Crystal record: K4Na4O2I3Cl (Amm2)

K4Na4O2I3Cl was derived from K2Na2OI2 (I4/mmm; itself made from K4OBr2 by substitution) by replacing 25% of the I by Cl in an ordered pattern.

Method
Our DFT code relaxed the cell in r2SCAN, with our DFT code's soft PAW datasets, plane waves to 500 eV, Gaussian smearing of 0.02 eV. That geometry also served for the hybrid PBE0 (VASP). A copy was also relaxed with PBEsol (VASP).

Computing times, on virtual CPUs of a shared Intel Xeon (Granite Rapids) server
Method | k-points | One run
r2SCAN (our DFT code) | 4×4×4 | 2.9 min on 2 CPUs
r2SCAN (VASP) | 4×4×4 | not given
PBEsol (VASP) | 4×4×4 | not given
PBE0 (VASP) | 2×2×2 | not given
One run is the wall time to compute the 14-atom cell from scratch, at fixed geometry with those k-points, plus any analysis of its bands, orbitals and charges, which differs between methods.

A machine-learned potential finds that this structure, once disturbed, distorts and gains at least 23 meV per atom. Spin-orbit coupling is left out of the properties listed below, though the crystal holds I. The formation energy's elemental references include the I2 molecule.

Structure
Orthorhombic, Amm2 (No. 38), with a = 7.423 Å, b = 7.411 Å, c = 15.157 Å
O 2a (0, 0, 0.9958), 2b (1/2, 0, 0.5028)
Na 2a (0, 0, 0.8460), 2b (1/2, 0, 0.3583), 2b (1/2, 0, 0.6472), 2a (0, 0, 0.1414)
K 8f (0.243, 0.257, 0.0042)
Cl 2a (0, 0, 0.6476)
I 2b (1/2, 0, 0.1573), 2b (1/2, 0, 0.8464), 2a (0, 0, 0.3405)

Stability
At 0 K, the machine-learned potential MACE-MPA-0 finds it unstable, with imaginary vibration at the zone centre (down to 76i cm⁻¹).

Properties
Band gap (eV): r2SCAN gives 1.92, PBE0 gives 3.40, PBEsol gives 1.36
Formation energy (eV/atom): r2SCAN gives −1.528, PBEsol gives −1.376
Volume per atom (Å³): r2SCAN gives 29.78, PBEsol gives 29.34
Harmonic-mean electron mass (m_e): r2SCAN gives 0.366, PBEsol gives 0.335

In r2SCAN the gap is direct in this ordered cell; the valence edge is mainly O p.